Relaxed structures: In4GaAs2Sb3

Films of In4GaAs2Sb3 with (11-20) faces were cut to different thicknesses. Each has the bulk's composition, and bare surfaces. Indices refer to the conventional cell of the ordered crystal (R3m). The in-plane lattice was held at the bulk's, and all atoms relaxed.

In4GaAs2Sb3 (R3m), relaxed in PBE (VASP):
{"group": "R3m", "cell": {"a": 4.516, "c": 55.356}, "sites": [["As", "3a", 0, 0, 0.2519], ["As", "3a", 0, 0, 0.4508], ["Ga", "3a", 0, 0, 0.5971], ["In", "3a", 0, 0, 0.2034], ["In", "3a", 0, 0, 0.4026], ["In", "3a", 0, 0, 0.7991], ["In", "3a", 0, 0, 0.9984], ["Sb", "3a", 0, 0, 0.0499], ["Sb", "3a", 0, 0, 0.646], ["Sb", "3a", 0, 0, 0.8508]]}

The (11-20) surface of In4GaAs2Sb3 (R3m), 4.5 Å film, relaxed in PBE (VASP):
20
Lattice="18.6353 0 0 -1.0946 7.7456 0 0 0 15.2582" pbc="T T F"
Sb 15.518 3.288 6.04
Sb 7.828 4.771 6.057
Sb 0.296 6.585 6.094
As 12.233 0.166 6.329
As 4.429 1.731 6.592
In 17.994 4.129 7.224
In 14.591 0.903 7.329
In 10.299 5.56 7.287
Ga 2.598 7.2 7.323
In 6.851 2.458 7.423
In 6.304 6.331 7.835
Ga 3.145 3.327 7.935
In 14.044 4.776 7.929
In 18.541 0.256 8.034
In 10.846 1.687 7.971
As 3.882 5.604 8.666
As 11.685 4.039 8.929
Sb 8.375 0.898 9.201
Sb 0.843 2.713 9.165
Sb 14.971 7.16 9.218

The (11-20) surface of In4GaAs2Sb3 (R3m), 6.8 Å film, relaxed in PBE (VASP):
30
Lattice="18.6353 0 0 -1.0946 7.7456 0 0 0 17.5163" pbc="T T F"
Sb 15.256 3.574 6.107
Sb 7.565 5.094 6.126
Sb 0.266 6.716 6.127
As 12.041 0.355 6.348
As 4.231 1.832 6.548
In 17.982 4.105 6.81
In 14.585 0.917 6.869
In 6.795 2.475 6.904
In 10.27 5.584 6.964
Ga 2.708 7.167 7.133
Sb 8.364 0.982 8.758
In 11.245 1.338 8.758
Sb 0.824 2.62 8.758
Ga 3.535 2.887 8.758
As 11.63 4.071 8.758
In 14.353 4.367 8.758
As 3.879 5.597 8.758
In 6.601 5.929 8.758
Sb 15.045 7.173 8.758
In -0.695 7.52 8.758
Ga 2.708 7.167 10.384
In 14.585 0.917 10.647
In 6.795 2.475 10.613
In 10.27 5.584 10.552
In 17.982 4.105 10.707
As 4.231 1.832 10.969
As 12.041 0.355 11.169
Sb 15.256 3.574 11.41
Sb 7.565 5.094 11.39
Sb 0.266 6.716 11.389

The (11-20) surface of In4GaAs2Sb3 (R3m), 9.0 Å film, relaxed in PBE (VASP):
40
Lattice="18.6353 0 0 -1.0946 7.7456 0 0 0 19.7745" pbc="T T F"
Sb 15.329 3.537 5.977
Sb 7.6 5.04 6.022
Sb 0.293 6.715 6.042
As 11.979 0.364 6.369
As 4.243 1.835 6.698
In 17.983 4.166 6.905
In 14.496 0.994 6.959
In 6.788 2.535 7.089
In 10.21 5.617 7.103
Ga 2.625 7.188 7.298
In 14.3 4.486 8.494
In 6.503 6.029 8.499
In -0.893 7.659 8.49
In 11.153 1.431 8.693
Ga 3.475 2.996 8.797
As 11.628 4.123 8.816
Sb 14.911 7.258 8.834
Sb 8.303 1.019 8.914
Sb 0.782 2.685 8.865
As 3.837 5.651 8.857
As 4.384 1.779 10.918
Sb 15.458 3.385 10.941
Sb 7.756 4.892 10.86
Sb 0.235 6.558 10.909
As 12.175 0.251 10.959
Ga 2.928 6.869 10.977
In 10.606 5.304 11.082
In 14.847 0.613 11.281
In 7.05 2.156 11.276
In -0.346 3.786 11.285
Ga 3.172 3.315 12.477
In 10.757 1.745 12.671
In 6.24 6.408 12.685
In 13.948 4.866 12.815
In 18.53 0.293 12.87
As 3.696 5.708 13.076
As 11.432 4.237 13.405
Sb 0.84 2.842 13.733
Sb 8.147 1.167 13.753
Sb 14.782 7.41 13.797
